Relaxed structures: Ca2RuO4

In Ca2RuO4, every Ca atom was replaced by Mg, Sr or Ba. Each began in the structure of Ca2RuO4, and the atoms and the lattice relaxed within its symmetry.

Sr2RuO4 (I4/mmm), unstable to distortion according to a learned potential, relaxed in PBEsol (VASP):
{"group": "I4/mmm", "cell": {"a": 3.833, "c": 12.716}, "sites": [["O", "4c", 0, 0.5, 0], ["O", "4e", 0, 0, 0.1625], ["Ru", "2a", 0, 0, 0], ["Sr", "4e", 0, 0, 0.3526]]}

Ba2RuO4 (I4/mmm), relaxed in PBEsol (VASP):
{"group": "I4/mmm", "cell": {"a": 3.932, "c": 13.312}, "sites": [["Ba", "4e", 0, 0, 0.354], ["O", "4c", 0, 0.5, 0], ["O", "4e", 0, 0, 0.1549], ["Ru", "2a", 0, 0, 0]]}

Sr2RuO4 (Fmmm), held on the lattice of Ca2RuO4, relaxed in PBEsol (VASP) (doubtful: the cell's symmetry or starting geometry may have kept it from a lower structure):
{"group": "Fmmm", "cell": {"a": 5.235, "b": 5.238, "c": 12.448}, "sites": [["O", "8e", 0.25, 0.25, 0], ["O", "8i", 0, 0, 0.164], ["Ru", "4a", 0, 0, 0], ["Sr", "8i", 0, 0, 0.3518]]}
